Pb2AlNbO6 (I4/m)

Pb2AlNbO6 was built from Sr2AlNbO6 (I4/m) by replacing Sr by Pb.

Structure relaxed by PBEsol in our DFT code. Relaxed separately: the hybrid HSE06 (our DFT code), the machine-learned potential SevenNet-l3i5 and r2SCAN (VASP).

Computing times, on virtual CPUs of a shared AMD EPYC server
Method | k-points | One run
PBEsol (our DFT code) | 7×7×7 | 24 s on 1 CPU
r2SCAN (VASP) | 7×7×7 | not given
HSE06 (our DFT code) | 3×3×3 | 26 s on 1 CPU
Hartree-Fock (our DFT code) | 3×3×3 | 36 s on 1 CPU
RPA@r2SCAN (VASP) | n/a | not given
SevenNet-l3i5 | n/a | under 1 s on 1 CPU
One run is the wall time to compute the 10-atom cell from scratch, at fixed geometry with those k-points, plus any analysis of its bands, orbitals and charges, which differs between methods. Semilocal runs correct the energies, forces and stresses of HSE06 (our DFT code) and Hartree-Fock (our DFT code) for a coarse k-mesh, and a single run's time leaves them out. The RPA's time for a cell covers about twenty starts of its program, on the primitive cell and several k-meshes, which count as one run.

The relaxed crystal lies within 0.1 Å of the higher symmetry Fm-3m. In a test of crystals so near a higher symmetry, about one in twenty had stopped over 1 meV per atom short of its minimum. Spin-orbit coupling is left out of the properties listed below, though the crystal holds Pb. The HSE06 k-mesh is coarse, which can put its gap about 0.05 eV off.

Property | PBEsol | HSE06 | SevenNet-l3i5 | r2SCAN
Band gap (eV) | 2.51 | 3.66 | n/a | 2.94
Formation energy (eV/atom) | −2.213 | −2.160 | −2.090 | −2.412
Volume per atom (Å³) | 11.97 | 12.00 | 12.52 | 12.07
Bulk modulus (GPa) | 185 | 189 | 169 | n/a
Harmonic-mean electron mass (m_e) | 0.563 | 0.577 | n/a | n/a
Harmonic-mean hole mass (m_e) | n/a | 0.43 | n/a | n/a
Long-wavelength refractive index | 2.62 | n/a | n/a | n/a
Shear modulus (GPa) | 93 | 99 | 78 | n/a
Debye temperature from elasticity (K) | 472 | 487 | 438 | n/a
Highest TO phonon at Γ (cm⁻¹) | 804 | 829 | 782 | 815

In PBEsol the gap is indirect; the valence edge is mainly O p and Pb s; the conduction edge is mainly Nb d and Pb p. Hartree-Fock typically makes a semiconductor's gap 5.9 eV too wide. Hartree-Fock in our DFT code disagrees on the band gap, giving 11.32 eV.

At 0 K, PBEsol finds no imaginary vibration at the zone centre, though HSE06 finds it unstable, with imaginary vibration at the zone centre (down to 29i cm⁻¹). The RPA's numerical error is about 5 meV per atom in a crystal with a clear gap and 15 in one without, or at times three times that, so it doesn't resolve smaller differences. In RPA@r2SCAN (VASP), at the PBEsol geometry and so with some strain energy, this crystal's formation energy from the elements is −2.356 eV/atom.

The crystal is tetragonal, I4/m (No. 87), with a = 5.532 Å, c = 7.825 Å. Its sites are O 4e (0, 0, 0.246), 8h (0.241, 0.251, 0); Al 2a (0, 0, 0); Pb 4d (0, 1/2, 1/4); Nb 2b (0, 0, 1/2). Nb has 6 O at 1.99 Å; Al has 6 O at 1.92 Å.